Relaxed structures: IrAl

In IrAl, one Ir atom in 16 was replaced by Li, Ge or As. All runs used one cell of 32 atoms, in which the atoms and the lattice relaxed.

IrAl (Pm-3m), relaxed in BEEF-vdW (VASP):
{"group": "Pm-3m", "cell": {"a": 3.021}, "sites": [["Al", "1b", 0.5, 0.5, 0.5], ["Ir", "1a", 0, 0, 0]]}

Li substituting for Ir in IrAl (Pm-3m), 1 in 16, relaxed in r2SCAN (our DFT code):
{"group": "Fm-3m", "cell": {"a": 11.961}, "sites": [["Al", "32f", 0.1231, 0.1231, 0.1231], ["Al", "32f", 0.1243, 0.1243, 0.3757], ["Ir", "4b", 0, 0, 0.5], ["Ir", "8c", 0.25, 0.25, 0.25], ["Ir", "24d", 0, 0.25, 0.25], ["Ir", "24e", 0, 0, 0.249], ["Li", "4a", 0, 0, 0]]}

Li substituting for Ir in IrAl (Pm-3m), 1 in 16, relaxed in PBEsol (our DFT code):
{"group": "Fm-3m", "cell": {"a": 11.946}, "sites": [["Al", "32f", 0.123, 0.123, 0.123], ["Al", "32f", 0.1244, 0.1244, 0.3756], ["Ir", "4b", 0, 0, 0.5], ["Ir", "8c", 0.25, 0.25, 0.25], ["Ir", "24d", 0, 0.25, 0.25], ["Ir", "24e", 0, 0, 0.2492], ["Li", "4a", 0, 0, 0]]}

Li substituting for Ir in IrAl (Pm-3m), 1 in 16, relaxed in BEEF-vdW (VASP):
{"group": "Fm-3m", "cell": {"a": 12.067}, "sites": [["Al", "32f", 0.1229, 0.1229, 0.1229], ["Al", "32f", 0.1243, 0.1243, 0.3757], ["Ir", "4b", 0, 0, 0.5], ["Ir", "8c", 0.25, 0.25, 0.25], ["Ir", "24d", 0, 0.25, 0.25], ["Ir", "24e", 0, 0, 0.2488], ["Li", "4a", 0, 0, 0]]}

Li substituting for Ir in IrAl (Pm-3m), 1 in 16, relaxed in r2SCAN+SOC (our DFT code):
{"group": "Fm-3m", "cell": {"a": 11.959}, "sites": [["Al", "32f", 0.1231, 0.1231, 0.1231], ["Al", "32f", 0.1244, 0.1244, 0.3756], ["Ir", "4b", 0, 0, 0.5], ["Ir", "8c", 0.25, 0.25, 0.25], ["Ir", "24d", 0, 0.25, 0.25], ["Ir", "24e", 0, 0, 0.2492], ["Li", "4a", 0, 0, 0]]}

Li substituting for Ir in IrAl (Pm-3m), 1 in 16, relaxed in HSE06 (our DFT code):
{"group": "Fm-3m", "cell": {"a": 11.926}, "sites": [["Al", "32f", 0.1228, 0.1228, 0.1228], ["Al", "32f", 0.1243, 0.1243, 0.3757], ["Ir", "4b", 0, 0, 0.5], ["Ir", "8c", 0.25, 0.25, 0.25], ["Ir", "24d", 0, 0.25, 0.25], ["Ir", "24e", 0, 0, 0.2496], ["Li", "4a", 0, 0, 0]]}

Ge substituting for Ir in IrAl (Pm-3m), 1 in 16, relaxed in r2SCAN (our DFT code):
{"group": "Fm-3m", "cell": {"a": 12.016}, "sites": [["Al", "32f", 0.124, 0.124, 0.376], ["Al", "32f", 0.1265, 0.1265, 0.1265], ["Ge", "4a", 0, 0, 0], ["Ir", "4b", 0, 0, 0.5], ["Ir", "8c", 0.25, 0.25, 0.25], ["Ir", "24d", 0, 0.25, 0.25], ["Ir", "24e", 0, 0, 0.2505]]}

Ge substituting for Ir in IrAl (Pm-3m), 1 in 16, relaxed in PBEsol (our DFT code):
{"group": "Fm-3m", "cell": {"a": 12.003}, "sites": [["Al", "32f", 0.124, 0.124, 0.376], ["Al", "32f", 0.1266, 0.1266, 0.1266], ["Ge", "4a", 0, 0, 0], ["Ir", "4b", 0, 0, 0.5], ["Ir", "8c", 0.25, 0.25, 0.25], ["Ir", "24d", 0, 0.25, 0.25], ["Ir", "24e", 0, 0, 0.2504]]}

Ge substituting for Ir in IrAl (Pm-3m), 1 in 16, relaxed in BEEF-vdW (VASP):
{"group": "Fm-3m", "cell": {"a": 12.129}, "sites": [["Al", "32f", 0.1239, 0.1239, 0.3761], ["Al", "32f", 0.1266, 0.1266, 0.1266], ["Ge", "4a", 0, 0, 0], ["Ir", "4b", 0, 0, 0.5], ["Ir", "8c", 0.25, 0.25, 0.25], ["Ir", "24d", 0, 0.25, 0.25], ["Ir", "24e", 0, 0, 0.2502]]}

Ge substituting for Ir in IrAl (Pm-3m), 1 in 16, relaxed in r2SCAN+SOC (our DFT code):
{"group": "Fm-3m", "cell": {"a": 12.014}, "sites": [["Al", "32f", 0.1241, 0.1241, 0.3759], ["Al", "32f", 0.1265, 0.1265, 0.1265], ["Ge", "4a", 0, 0, 0], ["Ir", "4b", 0, 0, 0.5], ["Ir", "8c", 0.25, 0.25, 0.25], ["Ir", "24d", 0, 0.25, 0.25], ["Ir", "24e", 0, 0, 0.2505]]}

Ge substituting for Ir in IrAl (Pm-3m), 1 in 16, relaxed in HSE06 (our DFT code):
{"group": "Fm-3m", "cell": {"a": 11.986}, "sites": [["Al", "32f", 0.1238, 0.1238, 0.3762], ["Al", "32f", 0.1265, 0.1265, 0.1265], ["Ge", "4a", 0, 0, 0], ["Ir", "4b", 0, 0, 0.5], ["Ir", "8c", 0.25, 0.25, 0.25], ["Ir", "24d", 0, 0.25, 0.25], ["Ir", "24e", 0, 0, 0.251]]}

As substituting for Ir in IrAl (Pm-3m), 1 in 16, relaxed in r2SCAN (our DFT code):
{"group": "Fm-3m", "cell": {"a": 12.025}, "sites": [["Al", "32f", 0.1242, 0.1242, 0.3758], ["Al", "32f", 0.1273, 0.1273, 0.1273], ["As", "4a", 0, 0, 0], ["Ir", "4b", 0, 0, 0.5], ["Ir", "8c", 0.25, 0.25, 0.25], ["Ir", "24d", 0, 0.25, 0.25], ["Ir", "24e", 0, 0, 0.251]]}

As substituting for Ir in IrAl (Pm-3m), 1 in 16, relaxed in PBEsol (our DFT code):
{"group": "Fm-3m", "cell": {"a": 12.009}, "sites": [["Al", "32f", 0.1242, 0.1242, 0.3758], ["Al", "32f", 0.1273, 0.1273, 0.1273], ["As", "4a", 0, 0, 0], ["Ir", "4b", 0, 0, 0.5], ["Ir", "8c", 0.25, 0.25, 0.25], ["Ir", "24d", 0, 0.25, 0.25], ["Ir", "24e", 0, 0, 0.2507]]}

As substituting for Ir in IrAl (Pm-3m), 1 in 16, relaxed in BEEF-vdW (VASP):
{"group": "Fm-3m", "cell": {"a": 12.135}, "sites": [["Al", "32f", 0.1242, 0.1242, 0.3758], ["Al", "32f", 0.1274, 0.1274, 0.1274], ["As", "4a", 0, 0, 0], ["Ir", "4b", 0, 0, 0.5], ["Ir", "8c", 0.25, 0.25, 0.25], ["Ir", "24d", 0, 0.25, 0.25], ["Ir", "24e", 0, 0, 0.2505]]}

As substituting for Ir in IrAl (Pm-3m), 1 in 16, relaxed in r2SCAN+SOC (our DFT code):
{"group": "Fm-3m", "cell": {"a": 12.022}, "sites": [["Al", "32f", 0.1242, 0.1242, 0.3758], ["Al", "32f", 0.1272, 0.1272, 0.1272], ["As", "4a", 0, 0, 0], ["Ir", "4b", 0, 0, 0.5], ["Ir", "8c", 0.25, 0.25, 0.25], ["Ir", "24d", 0, 0.25, 0.25], ["Ir", "24e", 0, 0, 0.251]]}

As substituting for Ir in IrAl (Pm-3m), 1 in 16, relaxed in HSE06 (our DFT code):
{"group": "Fm-3m", "cell": {"a": 11.99}, "sites": [["Al", "32f", 0.1241, 0.1241, 0.3759], ["Al", "32f", 0.1273, 0.1273, 0.1273], ["As", "4a", 0, 0, 0], ["Ir", "4b", 0, 0, 0.5], ["Ir", "8c", 0.25, 0.25, 0.25], ["Ir", "24d", 0, 0.25, 0.25], ["Ir", "24e", 0, 0, 0.2513]]}
